Relaxed structures: Fe2Ni2O

A uniaxial stress strained Fe2Ni2O along [001]. Positive strain is tensile. Indices refer to the conventional cell of the ordered crystal (Cmmm). The atoms and the rest of the lattice relaxed, so that the only stress is the imposed one.

Fe2Ni2O (Cmmm), -1.5% uniaxial strain along [001], spin-polarized, relaxed in PBEsol (GPAW):
{"group": "Cmmm", "cell": {"a": 6.166, "b": 6.654, "c": 2.556}, "sites": [["Fe", "4j", 0, 0.2393, 0.5], ["Ni", "4g", 0.1896, 0.5, 0], ["O", "2a", 0, 0, 0]]}

Fe2Ni2O (Cmmm), -0.75% uniaxial strain along [001], spin-polarized, relaxed in PBEsol (GPAW):
{"group": "Cmmm", "cell": {"a": 6.168, "b": 6.627, "c": 2.576}, "sites": [["Fe", "4j", 0, 0.2395, 0.5], ["Ni", "4g", 0.1898, 0.5, 0], ["O", "2a", 0, 0, 0]]}

Fe2Ni2O (Cmmm), +0.75% uniaxial strain along [001], spin-polarized, relaxed in PBEsol (GPAW):
{"group": "Cmmm", "cell": {"a": 6.172, "b": 6.567, "c": 2.615}, "sites": [["Fe", "4j", 0, 0.24, 0.5], ["Ni", "4g", 0.1901, 0.5, 0], ["O", "2a", 0, 0, 0]]}

Fe2Ni2O (Cmmm), +1.5% uniaxial strain along [001], spin-polarized, relaxed in PBEsol (GPAW):
{"group": "Cmmm", "cell": {"a": 6.176, "b": 6.533, "c": 2.634}, "sites": [["Fe", "4j", 0, 0.2402, 0.5], ["Ni", "4g", 0.1902, 0.5, 0], ["O", "2a", 0, 0, 0]]}

Fe2Ni2O (Cmmm), +1.5% uniaxial strain along [001], other dimensions held, spin-polarized, relaxed in PBEsol (GPAW):
{"group": "Cmmm", "cell": {"a": 6.17, "b": 6.597, "c": 2.634}, "sites": [["Fe", "4j", 0, 0.2397, 0.5], ["Ni", "4g", 0.1898, 0.5, 0], ["O", "2a", 0, 0, 0]]}
